Relaxed structures: YPt5Pd2

In YPt5Pd2, one Pd atom in 8 was replaced by Li, Ni or Zn. All runs used one cell of 32 atoms, in which the atoms and the lattice relaxed.

YPt5Pd2 (Pbam), relaxed in r2SCAN:
{"group": "Pbam", "cell": {"a": 5.647, "b": 11.481, "c": 4.0}, "sites": [["Pd", "4h", 0.2466, 0.8739, 0.5], ["Pt", "2c", 0, 0.5, 0], ["Pt", "4g", 0.018, 0.2489, 0], ["Pt", "4h", 0.2333, 0.6296, 0.5], ["Y", "2a", 0, 0, 0]]}

YPt5Pd2 (Pbam), relaxed in PBEsol:
{"group": "Pbam", "cell": {"a": 5.606, "b": 11.373, "c": 3.975}, "sites": [["Pd", "4h", 0.2473, 0.874, 0.5], ["Pt", "2c", 0, 0.5, 0], ["Pt", "4g", 0.0148, 0.2495, 0], ["Pt", "4h", 0.2354, 0.6295, 0.5], ["Y", "2a", 0, 0, 0]]}

YPt5Pd2 (Pbam), relaxed in HSE06:
{"group": "Pbam", "cell": {"a": 5.633, "b": 11.45, "c": 3.994}, "sites": [["Pd", "4h", 0.2411, 0.8746, 0.5], ["Pt", "2c", 0, 0.5, 0], ["Pt", "4g", 0.0258, 0.2493, 0], ["Pt", "4h", 0.2294, 0.6297, 0.5], ["Y", "2a", 0, 0, 0]]}

Li substituting for Pd in YPt5Pd2 (Pbam), 1 in 8, relaxed in r2SCAN:
32
Lattice="-5.6449 0.0115 -3.9887 5.6449 -0.0115 -3.9887 0.0232 -11.477 0" pbc="T T T"
Pt 0.01 -5.742 -7.971
Pd -1.335 -10.006 -5.983
Pt 1.555 -9.994 -5.983
Li 1.324 -7.401 -5.983
Pt -1.286 -7.213 -5.983
Pd -1.422 -4.308 -5.983
Pt 1.314 -4.276 -5.983
Pt -1.493 -1.483 -5.983
Pd 1.4 -1.455 -5.983
Y -5.611 -11.452 -3.989
Pt -2.792 -11.464 -3.998
Y 0.034 -11.463 -3.989
Pt 2.853 -11.475 -3.979
Pt -5.503 -8.565 -3.969
Pt -2.7 -8.57 -3.974
Pt 0.142 -8.577 -4.009
Pt 2.945 -8.581 -4.003
Y -2.823 -5.735 -3.973
Pt 0.01 -5.742 -3.996
Y 2.822 -5.747 -4.004
Pt -2.92 -2.88 -3.991
Pt -0.097 -2.856 -3.983
Pt 2.724 -2.891 -3.987
Pt 5.548 -2.867 -3.994
Pd -1.371 -10.011 -1.994
Pt 1.544 -9.966 -1.994
Pt -1.317 -7.22 -1.994
Pd 1.45 -7.178 -1.994
Pd -1.452 -4.273 -1.994
Pt 1.321 -4.264 -1.994
Pt -1.5 -1.467 -1.994
Pd 1.397 -1.452 -1.994

Li substituting for Pd in YPt5Pd2 (Pbam), 1 in 8, relaxed in PBEsol:
32
Lattice="-5.6063 0.0145 -3.965 5.6063 -0.0145 -3.965 0.0295 -11.3629 0" pbc="T T T"
Pd -1.324 -9.911 -5.948
Pt 1.541 -9.892 -5.948
Li 1.318 -7.301 -5.948
Pt -1.29 -7.14 -5.948
Pd -1.414 -4.267 -5.948
Pt 1.312 -4.225 -5.948
Pt -1.47 -1.47 -5.948
Pd 1.397 -1.436 -5.948
Pt -2.764 -11.35 -3.975
Pt 2.842 -11.365 -3.955
Y -5.563 -11.335 -3.965
Y 0.043 -11.35 -3.966
Pt -2.686 -8.496 -3.952
Pt 0.13 -8.487 -3.985
Pt 2.92 -8.511 -3.978
Pt 0.007 -5.681 -3.97
Y 2.8 -5.696 -3.986
Pt 5.613 -5.695 -3.96
Pt 2.723 -2.859 -3.963
Pt -2.883 -2.844 -3.967
Pt -0.08 -2.834 -3.96
Pt 5.527 -2.849 -3.97
Pt -5.476 -8.472 -3.945
Y -2.806 -5.682 -3.944
Pd -1.357 -9.916 -1.983
Pt 1.528 -9.867 -1.983
Pt -1.305 -7.15 -1.983
Pd 1.444 -7.106 -1.983
Pd -1.436 -4.231 -1.983
Pt 1.325 -4.224 -1.983
Pt -1.477 -1.454 -1.983
Pd 1.392 -1.438 -1.983

Li substituting for Pd in YPt5Pd2 (Pbam), 1 in 8, relaxed in HSE06:
32
Lattice="-5.6358 0.0055 -3.9736 5.6358 -0.0055 -3.9736 0.011 -11.4647 0" pbc="T T T"
Pt 0.011 -5.738 -7.941
Pd -1.324 -10.003 -5.96
Pt 1.557 -9.978 -5.96
Li 1.335 -7.399 -5.96
Pt -1.268 -7.205 -5.96
Pd -1.44 -4.313 -5.96
Pt 1.302 -4.27 -5.96
Pt -1.513 -1.485 -5.96
Pd 1.367 -1.444 -5.96
Pt -2.801 -11.452 -3.981
Y 0.019 -11.454 -3.974
Pt 2.835 -11.457 -3.966
Y -5.616 -11.449 -3.973
Pt -5.473 -8.565 -3.957
Pt -2.673 -8.56 -3.965
Pt 0.163 -8.571 -3.99
Pt 2.962 -8.566 -3.983
Y -2.82 -5.727 -3.964
Pt 0.011 -5.738 -3.98
Y 2.816 -5.732 -3.983
Pt -2.953 -2.875 -3.975
Pt -0.136 -2.856 -3.968
Pt 2.682 -2.881 -3.972
Pt 5.5 -2.861 -3.979
Pd -1.357 -10.005 -1.987
Pt 1.546 -9.959 -1.987
Pt -1.313 -7.211 -1.987
Pd 1.46 -7.159 -1.987
Pd -1.473 -4.287 -1.987
Pt 1.301 -4.25 -1.987
Pt -1.516 -1.473 -1.987
Pd 1.368 -1.436 -1.987

Ni substituting for Pd in YPt5Pd2 (Pbam), 1 in 8, spin-polarized, relaxed in r2SCAN:
32
Lattice="-5.6446 -0.0071 -3.9767 5.6446 0.0071 -3.9767 -0.0143 -11.5013 0" pbc="T T T"
Y -0.015 -11.498 -7.951
Pd -1.412 -10.038 -5.965
Pt 1.503 -9.991 -5.965
Pt -1.301 -7.254 -5.965
Ni 1.27 -7.256 -5.965
Pd -1.413 -4.313 -5.965
Pt 1.332 -4.295 -5.965
Pt -1.507 -1.49 -5.965
Pd 1.394 -1.461 -5.965
Pt -2.84 -11.498 -3.975
Y -0.015 -11.498 -3.979
Pt 2.805 -11.491 -3.978
Pt -5.552 -8.629 -3.961
Pt -2.761 -8.583 -3.953
Pt 0.093 -8.622 -3.992
Pt 2.883 -8.576 -4
Pt -5.612 -5.786 -3.958
Y -2.811 -5.751 -3.973
Pt 0.032 -5.779 -3.996
Y 2.834 -5.744 -3.981
Pt -2.919 -2.9 -3.978
Pt -0.094 -2.86 -3.977
Pt 2.726 -2.893 -3.975
Pt 5.55 -2.853 -3.976
Pd -1.406 -10.029 -1.988
Pt 1.495 -9.999 -1.988
Pt -1.361 -7.227 -1.988
Pd 1.416 -7.198 -1.988
Pd -1.421 -4.308 -1.988
Pt 1.323 -4.271 -1.988
Pt -1.507 -1.489 -1.988
Pd 1.39 -1.451 -1.988

Ni substituting for Pd in YPt5Pd2 (Pbam), 1 in 8, spin-polarized, relaxed in PBEsol:
32
Lattice="-5.598 0.0002 -3.9603 5.598 -0.0002 -3.9603 0.0003 -11.363 0" pbc="T T T"
Y 0.002 -11.357 -7.917
Pt 0.017 -5.702 -7.898
Pd -1.39 -9.913 -5.941
Pt 1.493 -9.864 -5.941
Ni 1.342 -7.202 -5.941
Pt -1.298 -7.149 -5.941
Pd -1.42 -4.259 -5.941
Pt 1.316 -4.24 -5.941
Pt -1.483 -1.47 -5.941
Pd 1.387 -1.437 -5.941
Pt -2.799 -11.356 -3.959
Y 0.002 -11.357 -3.964
Pt 2.799 -11.357 -3.962
Pt 0.098 -8.502 -3.983
Pt 2.867 -8.489 -3.982
Pt 0.017 -5.702 -3.983
Y 2.796 -5.689 -3.984
Pt -2.88 -2.853 -3.958
Pt 2.718 -2.854 -3.962
Pt -0.08 -2.836 -3.963
Pt 5.518 -2.836 -3.958
Pt -5.5 -8.502 -3.938
Pt -2.731 -8.489 -3.939
Y -2.802 -5.689 -3.937
Pd -1.374 -9.917 -1.98
Pt 1.481 -9.877 -1.98
Pt -1.334 -7.151 -1.98
Pd 1.418 -7.107 -1.98
Pd -1.405 -4.253 -1.98
Pt 1.323 -4.224 -1.98
Pt -1.478 -1.467 -1.98
Pd 1.384 -1.434 -1.98

Ni substituting for Pd in YPt5Pd2 (Pbam), 1 in 8, spin-polarized, relaxed in HSE06:
32
Lattice="-5.6385 -0.018 -3.9685 5.6385 0.018 -3.9685 -0.0366 -11.4894 0" pbc="T T T"
Pd -1.402 -10.033 -5.953
Pt 1.494 -9.996 -5.953
Pt -1.298 -7.256 -5.953
Ni 1.262 -7.262 -5.953
Pd -1.419 -4.319 -5.953
Pt 1.327 -4.296 -5.953
Pt -1.525 -1.489 -5.953
Pd 1.358 -1.452 -5.953
Pt -2.86 -11.491 -3.969
Pt 2.778 -11.473 -3.968
Pt -5.545 -8.639 -3.971
Pt 0.093 -8.621 -3.966
Pt 2.883 -8.561 -3.989
Pt -5.6 -5.788 -3.958
Pt 0.039 -5.77 -3.979
Y -2.797 -5.733 -3.988
Pt -2.954 -2.894 -3.972
Pt -0.133 -2.859 -3.968
Pt 2.684 -2.876 -3.965
Pt 5.506 -2.841 -3.969
Y -0.004 -0.001 -3.968
Y 5.634 0.017 -3.969
Pt -2.755 -8.579 -3.948
Y 2.842 -5.715 -3.949
Pd -1.415 -10.025 -1.984
Pt 1.492 -9.99 -1.984
Pt -1.374 -7.211 -1.984
Pd 1.42 -7.18 -1.984
Pd -1.453 -4.312 -1.984
Pt 1.303 -4.255 -1.984
Pt -1.528 -1.494 -1.984
Pd 1.36 -1.436 -1.984

Zn substituting for Pd in YPt5Pd2 (Pbam), 1 in 8, relaxed in r2SCAN:
32
Lattice="-5.6496 -0.0095 -3.9869 5.6496 0.0095 -3.9869 -0.0193 -11.5087 0" pbc="T T T"
Pt 1.507 -10.06 -5.98
Pd -1.406 -10.038 -5.98
Zn 1.315 -7.415 -5.98
Pt -1.322 -7.244 -5.98
Pd -1.406 -4.305 -5.98
Pt 1.335 -4.303 -5.98
Pt -1.505 -1.486 -5.98
Pd 1.383 -1.467 -5.98
Pt -2.845 -11.509 -3.995
Y -0.022 -11.503 -3.982
Pt 2.805 -11.5 -3.979
Pt -5.573 -8.634 -3.989
Pt -2.767 -8.587 -3.966
Pt 0.077 -8.624 -3.985
Pt 2.883 -8.577 -4.008
Pt -5.623 -5.774 -3.977
Pt 0.027 -5.764 -3.997
Y -2.808 -5.735 -4.004
Y 2.841 -5.725 -3.97
Pt -2.926 -2.894 -3.99
Pt -0.099 -2.857 -3.984
Pt 2.723 -2.885 -3.984
Pt 5.55 -2.848 -3.99
Pd -1.418 -10.031 -1.993
Pt 1.495 -10.002 -1.993
Pt -1.362 -7.209 -1.993
Pd 1.419 -7.195 -1.993
Pd -1.444 -4.297 -1.993
Pt 1.317 -4.259 -1.993
Pt -1.516 -1.485 -1.993
Pd 1.39 -1.45 -1.993
Y -0.022 -11.503 -0.005

Zn substituting for Pd in YPt5Pd2 (Pbam), 1 in 8, relaxed in PBEsol:
32
Lattice="-5.6094 -0.0055 -3.9669 5.6094 0.0055 -3.9669 -0.0111 -11.3859 0" pbc="T T T"
Pd -1.389 -9.936 -5.95
Pt 1.493 -9.944 -5.95
Zn 1.31 -7.299 -5.95
Pt -1.327 -7.166 -5.95
Pd -1.398 -4.261 -5.95
Pt 1.334 -4.253 -5.95
Pt -1.48 -1.471 -5.95
Pd 1.381 -1.449 -5.95
Pt -2.814 -11.384 -3.974
Y -0.011 -11.381 -3.964
Pt 2.795 -11.379 -3.96
Pt -5.54 -8.531 -3.968
Pt 0.07 -8.526 -3.966
Pt 2.861 -8.504 -3.985
Pt -5.588 -5.705 -3.961
Y -2.791 -5.676 -3.98
Pt 0.021 -5.7 -3.973
Y 2.819 -5.671 -3.953
Pt -2.887 -2.854 -3.969
Pt -0.081 -2.837 -3.964
Pt 2.722 -2.848 -3.965
Pt 5.528 -2.831 -3.969
Pt -2.749 -8.51 -3.949
Pd -1.402 -9.93 -1.983
Pt 1.481 -9.896 -1.983
Pt -1.354 -7.138 -1.983
Pd 1.411 -7.119 -1.983
Pd -1.43 -4.252 -1.983
Pt 1.321 -4.215 -1.983
Pt -1.49 -1.469 -1.983
Pd 1.386 -1.434 -1.983
Y -0.011 -11.381 -0.003

Zn substituting for Pd in YPt5Pd2 (Pbam), 1 in 8, relaxed in HSE06:
32
Lattice="-5.6417 -0.0168 -3.9732 5.6417 0.0168 -3.9732 -0.0341 -11.4965 0" pbc="T T T"
Pd -1.396 -10.032 -5.96
Pt 1.503 -10.047 -5.96
Zn 1.32 -7.402 -5.96
Pt -1.314 -7.238 -5.96
Pd -1.421 -4.311 -5.96
Pt 1.326 -4.301 -5.96
Pt -1.523 -1.486 -5.96
Pd 1.354 -1.456 -5.96
Pt -2.855 -11.5 -3.98
Y -0.038 -11.494 -3.969
Pt 2.787 -11.483 -3.966
Pt -5.551 -8.635 -3.982
Pt -2.75 -8.582 -3.956
Pt 0.09 -8.618 -3.964
Pt 2.892 -8.565 -3.99
Pt -5.613 -5.776 -3.967
Pt 0.028 -5.759 -3.98
Y -2.802 -5.724 -4
Pt -2.958 -2.891 -3.975
Pt -0.136 -2.856 -3.971
Pt 2.683 -2.874 -3.971
Pt 5.505 -2.839 -3.975
Y 2.84 -5.708 -3.946
Pd -1.41 -10.028 -1.987
Pt 1.495 -9.998 -1.987
Pt -1.363 -7.2 -1.987
Pd 1.427 -7.179 -1.987
Pd -1.464 -4.307 -1.987
Pt 1.299 -4.248 -1.987
Pt -1.532 -1.488 -1.987
Pd 1.362 -1.436 -1.987
Y -0.038 -11.494 -0.004
